Relaxed structures: ZrTi2Mo

In ZrTi2Mo, one Ti atom in 16 was replaced by V or W. All runs used one cell of 32 atoms, in which the atoms and the lattice relaxed.

ZrTi2Mo (P4/mmm), relaxed in r2SCAN:
{"group": "P4/mmm", "cell": {"a": 3.235, "c": 6.91}, "sites": [["Mo", "1b", 0, 0, 0.5], ["Ti", "2h", 0.5, 0.5, 0.2932], ["Zr", "1a", 0, 0, 0]]}

ZrTi2Mo (P4/mmm), relaxed in r2SCAN+D3(BJ):
{"group": "P4/mmm", "cell": {"a": 3.214, "c": 6.851}, "sites": [["Mo", "1b", 0, 0, 0.5], ["Ti", "2h", 0.5, 0.5, 0.2918], ["Zr", "1a", 0, 0, 0]]}

ZrTi2Mo (P4/mmm), relaxed in HSE06:
{"group": "P4/mmm", "cell": {"a": 3.222, "c": 6.952}, "sites": [["Mo", "1b", 0, 0, 0.5], ["Ti", "2h", 0.5, 0.5, 0.2969], ["Zr", "1a", 0, 0, 0]]}

V substituting for Ti in ZrTi2Mo (P4/mmm), 1 in 16, relaxed in r2SCAN:
{"group": "I4mm", "cell": {"a": 9.121, "c": 13.811}, "sites": [["Mo", "8d", 0, 0.2461, 0.2405], ["Mo", "8d", 0, 0.2517, 0.7578], ["Ti", "2a", 0, 0, 0.3481], ["Ti", "2a", 0, 0, 0.6519], ["Ti", "2a", 0, 0, 0.859], ["Ti", "4b", 0, 0.5, 0.1457], ["Ti", "4b", 0, 0.5, 0.3538], ["Ti", "8c", 0.2472, 0.2472, 0.646], ["Ti", "8c", 0.2478, 0.2478, 0.3539], ["V", "2a", 0, 0, 0.1407], ["Zr", "8d", 0, 0.2453, 0.4998], ["Zr", "8d", 0, 0.2502, 0.0023]]}

V substituting for Ti in ZrTi2Mo (P4/mmm), 1 in 16, relaxed in PBEsol:
{"group": "I4mm", "cell": {"a": 9.003, "c": 13.67}, "sites": [["Mo", "8d", 0, 0.2461, 0.2425], ["Mo", "8d", 0, 0.2514, 0.7557], ["Ti", "2a", 0, 0, 0.3508], ["Ti", "2a", 0, 0, 0.6492], ["Ti", "2a", 0, 0, 0.8596], ["Ti", "4b", 0, 0.5, 0.1444], ["Ti", "4b", 0, 0.5, 0.3552], ["Ti", "8c", 0.2478, 0.2478, 0.6445], ["Ti", "8c", 0.2485, 0.2485, 0.3555], ["V", "2a", 0, 0, 0.1411], ["Zr", "8d", 0, 0.247, 0.4998], ["Zr", "8d", 0, 0.2496, 0.0021]]}

V substituting for Ti in ZrTi2Mo (P4/mmm), 1 in 16, relaxed in r2SCAN+D3(BJ):
{"group": "I4mm", "cell": {"a": 9.065, "c": 13.688}, "sites": [["Mo", "8d", 0, 0.2462, 0.2402], ["Mo", "8d", 0, 0.2519, 0.7582], ["Ti", "2a", 0, 0, 0.3484], ["Ti", "2a", 0, 0, 0.6514], ["Ti", "2a", 0, 0, 0.86], ["Ti", "4b", 0, 0.5, 0.145], ["Ti", "4b", 0, 0.5, 0.3545], ["Ti", "8c", 0.2468, 0.2468, 0.6454], ["Ti", "8c", 0.2475, 0.2475, 0.3546], ["V", "2a", 0, 0, 0.1396], ["Zr", "8d", 0, 0.2452, 0.4998], ["Zr", "8d", 0, 0.2504, 0.0022]]}

V substituting for Ti in ZrTi2Mo (P4/mmm), 1 in 16, relaxed in HSE06:
{"group": "I4mm", "cell": {"a": 9.103, "c": 13.86}, "sites": [["Mo", "8d", 0, 0.2479, 0.2362], ["Mo", "8d", 0, 0.2532, 0.7628], ["Ti", "2a", 0, 0, 0.3445], ["Ti", "2a", 0, 0, 0.6571], ["Ti", "2a", 0, 0, 0.8598], ["Ti", "4b", 0, 0.5, 0.1468], ["Ti", "4b", 0, 0.5, 0.3517], ["Ti", "8c", 0.2445, 0.2445, 0.3513], ["Ti", "8c", 0.2474, 0.2474, 0.6472], ["V", "2a", 0, 0, 0.1334], ["Zr", "8d", 0, 0.2381, 0.501], ["Zr", "8d", 0, 0.2495, 0.0035]]}

W substituting for Ti in ZrTi2Mo (P4/mmm), 1 in 16, relaxed in r2SCAN:
{"group": "I4mm", "cell": {"a": 9.13, "c": 13.831}, "sites": [["Mo", "8d", 0, 0.2469, 0.2397], ["Mo", "8d", 0, 0.2521, 0.7597], ["Ti", "2a", 0, 0, 0.3494], ["Ti", "2a", 0, 0, 0.6544], ["Ti", "2a", 0, 0, 0.8613], ["Ti", "4b", 0, 0.5, 0.146], ["Ti", "4b", 0, 0.5, 0.3536], ["Ti", "8c", 0.2459, 0.2459, 0.3536], ["Ti", "8c", 0.2481, 0.2481, 0.6456], ["W", "2a", 0, 0, 0.1308], ["Zr", "8d", 0, 0.2432, 0.5011], ["Zr", "8d", 0, 0.2527, 0.0017]]}

W substituting for Ti in ZrTi2Mo (P4/mmm), 1 in 16, relaxed in PBEsol:
{"group": "I4mm", "cell": {"a": 9.018, "c": 13.679}, "sites": [["Mo", "8d", 0, 0.2469, 0.2418], ["Mo", "8d", 0, 0.2515, 0.7574], ["Ti", "2a", 0, 0, 0.3515], ["Ti", "2a", 0, 0, 0.6519], ["Ti", "2a", 0, 0, 0.862], ["Ti", "4b", 0, 0.5, 0.1451], ["Ti", "4b", 0, 0.5, 0.3551], ["Ti", "8c", 0.2468, 0.2468, 0.3553], ["Ti", "8c", 0.2481, 0.2481, 0.6442], ["W", "2a", 0, 0, 0.1312], ["Zr", "8d", 0, 0.245, 0.5007], ["Zr", "8d", 0, 0.2529, 0.0014]]}

W substituting for Ti in ZrTi2Mo (P4/mmm), 1 in 16, relaxed in r2SCAN+D3(BJ):
{"group": "I4mm", "cell": {"a": 9.077, "c": 13.707}, "sites": [["Mo", "8d", 0, 0.2471, 0.2397], ["Mo", "8d", 0, 0.2521, 0.7598], ["Ti", "2a", 0, 0, 0.35], ["Ti", "2a", 0, 0, 0.6541], ["Ti", "2a", 0, 0, 0.8622], ["Ti", "4b", 0, 0.5, 0.1455], ["Ti", "4b", 0, 0.5, 0.3542], ["Ti", "8c", 0.2456, 0.2456, 0.3543], ["Ti", "8c", 0.2479, 0.2479, 0.645], ["W", "2a", 0, 0, 0.1298], ["Zr", "8d", 0, 0.2433, 0.5011], ["Zr", "8d", 0, 0.2532, 0.0013]]}

W substituting for Ti in ZrTi2Mo (P4/mmm), 1 in 16, relaxed in HSE06:
{"group": "I4mm", "cell": {"a": 9.121, "c": 13.861}, "sites": [["Mo", "8d", 0, 0.2481, 0.2365], ["Mo", "8d", 0, 0.2534, 0.7636], ["Ti", "2a", 0, 0, 0.3474], ["Ti", "2a", 0, 0, 0.6586], ["Ti", "2a", 0, 0, 0.862], ["Ti", "4b", 0, 0.5, 0.1468], ["Ti", "4b", 0, 0.5, 0.3511], ["Ti", "8c", 0.2434, 0.2434, 0.3509], ["Ti", "8c", 0.2486, 0.2486, 0.6463], ["W", "2a", 0, 0, 0.128], ["Zr", "8d", 0, 0.2377, 0.5023], ["Zr", "8d", 0, 0.2521, 0.0025]]}
